Computed properties of Fe3CoB4 (C222)

Fe3CoB4 was derived from Fe3NiB4 (Imm2; itself made from FeB by substitution) by replacing Ni by Co, then rearranging the Fe and Co atoms into a pattern of space group C222.

Method
The geometry is from PBEsol (VASP, 520 eV cutoff) under symmetry constraints. Values from the machine-learned potential PET-OMat-S follow a separate relaxation.

Computing times, on virtual CPUs of a shared server
Method | k-points | One run
PBEsol (VASP) | 7×7×7 | 3.8 min on 8 CPUs
PET-OMat-S | n/a | under 1 s on 1 CPU
One run is the wall time to compute the 16-atom cell from scratch, at fixed geometry with those k-points, plus any analysis of its bands, orbitals and charges, which differs between methods.

The density of states is a broadened average over interpolated bands, and can be 20% or more from the value at the Fermi level itself. Bulk Fe3CoB4 (C222 order) was computed with parallel spins. At its relaxed geometry under PBEsol, one antiparallel start ends about 50 meV per magnetic atom higher, and no other order was tried.

Structure
{"space_group": "C222 (No. 21)", "abc_angstrom": [4.106, 14.691, 4.113], "angles": [90, 90, 90], "sites": [["B", "8l", 0.2492, 0.0908, 0.2495], ["B", "4h", 0, 0.1629, 0.5], ["B", "4g", 0, 0.3371, 0], ["Fe", "8l", 0.2499, 0.0542, 0.7501], ["Fe", "4h", 0, 0.3047, 0.5], ["Co", "4g", 0, 0.1953, 0]]}

Stability
At 0 K, PET-OMat-S finds no imaginary vibration in a supercell of 64 atoms. In PBEsol another ordering, of space group Imm2, lies 10 meV/atom lower.

Properties
Formation energy (eV/atom): PBEsol gives −0.437, PET-OMat-S gives −0.361
Spin moment per atom (μB): PBEsol gives 0.51
Volume per atom (Å³): PBEsol gives 7.75, PET-OMat-S gives 7.94
Bulk modulus (GPa): PET-OMat-S gives 256
Density of states within 0.4 eV of E_F (states/eV per atom): PBEsol gives 0.72

It has no band gap in PBEsol, and the states at the Fermi level are mainly Fe d and Co d.